Monoclinic Fe2STe from first principles

The starting structure is that of FeTe (P4/nmm), with 1/2 of the Te replaced by S in one ordered arrangement.

PBE+D3(BJ): plane-wave DFT (GPAW), gave the structure
LDA: plane-wave DFT (VASP), at the PBE+D3(BJ) geometry

Computing times, on virtual CPUs of a shared server
Method | k-points | One run
PBE+D3(BJ) (GPAW) | 6×9×6 | 5.9 min on 8 CPUs
LDA (VASP) | 6×9×6 | not given
One run is the wall time to compute the 8-atom cell from scratch, at fixed geometry with those k-points, plus any analysis of its bands, orbitals and charges, which differs between methods.

The density of states is a broadened average over interpolated bands, and can be 20% or more from the value at the Fermi level itself. The spins were started parallel, and another order may lie lower.

The crystal is monoclinic (P21/m). Its primitive cell in POSCAR format:
Fe2STe
1.0
7.1589 0 -0.3448
0 3.6364 0
-3.8599 0 5.9798
S Fe Te
2 4 2
Direct
0.9933 0.75 0.2093
0.0067 0.25 0.7907
0.8747 0.25 0.9979
0.6164 0.75 0.9935
0.3836 0.25 0.0065
0.1253 0.75 0.0021
0.5505 0.75 0.3104
0.4495 0.25 0.6896

Property | Method and value
Spin moment per atom (μB) | LDA gives 0.25
Density of states at E_F (states/eV per atom) | LDA gives 0.70